Sc2TeSe (P-6m2)

The starting structure is a calculated one from the Open Quantum Materials Database.

Our DFT code relaxed the cell in r2SCAN, with our DFT code's soft PAW datasets, plane waves to 500 eV, Gaussian smearing of 0.1 eV. That geometry also served for the hybrid HSE06 (our DFT code). A copy was also relaxed with PBEsol (our DFT code) and the machine-learned potential PET-OMat-S.

Computing times, on virtual CPUs of a shared AMD EPYC server
Method | k-points | One run
r2SCAN (our DFT code) | 11×11×6 | 40 s on 1 CPU
r2SCAN (VASP) | 11×11×6 | not given
PBEsol (our DFT code) | 11×11×6 | 26 s on 1 CPU
r2SCAN+SOC (our DFT code) | 11×11×6 | 88 s on 1 CPU
v2-sregTM (VASP) | 11×11×6 | not given
HSE06 (our DFT code) | 10×10×6 | 38 s on 6 CPUs
HISS (our DFT code) | 10×10×6 | 40 s on 6 CPUs
PET-OMat-S | n/a | under 1 s on 1 CPU
One run is the wall time to compute the 4-atom cell from scratch, at fixed geometry with those k-points, plus any analysis of its bands, orbitals and charges, which differs between methods.

The Fermi velocity is from interpolated bands, which at times puts it 10 to 20% too low. HSE06 tends to make a metal's bands too wide and its moments too large, so a GGA is often nearer to measurement. The density of states is a broadened average over interpolated bands, and can be 20% or more from the value at the Fermi level itself.

The crystal is hexagonal (P-6m2). Its primitive cell in POSCAR format:
Sc2TeSe
1.0
3.9558 0 0
-1.9779 3.4258 0
0 0 6.8167
Sc Se Te
2 1 1
Direct
0 0 0.2672
0 0 0.7328
0.6667 0.3333 0.5
0.3333 0.6667 0

At 0 K, PBEsol finds no imaginary vibration at the zone centre.

Property | Method and value
Formation energy (eV/atom) | r2SCAN gives −1.565, PBEsol gives −1.433, PET-OMat-S gives −1.369
Volume per atom (Å³) | r2SCAN gives 23.09, PBEsol gives 22.13, PET-OMat-S gives 23.21
Bulk modulus (GPa) | PBEsol gives 79, PET-OMat-S gives 68
Density of states at E_F (states/eV per atom) | r2SCAN gives 0.65, HSE06 gives 0.45, PBEsol gives 0.70
Shear modulus (GPa) | PBEsol gives 45, PET-OMat-S gives 34
Debye temperature from elasticity (K) | PBEsol gives 335, PET-OMat-S gives 296
Highest phonon at Γ (cm⁻¹) | PBEsol gives 253, PET-OMat-S gives 237
Mean Fermi velocity (10⁵ m/s) | r2SCAN gives 3.0, HSE06 gives 3.9, PBEsol gives 3.1

It has no band gap in r2SCAN, and the states at the Fermi level are mainly Sc d. It has none in HSE06 or HISS either.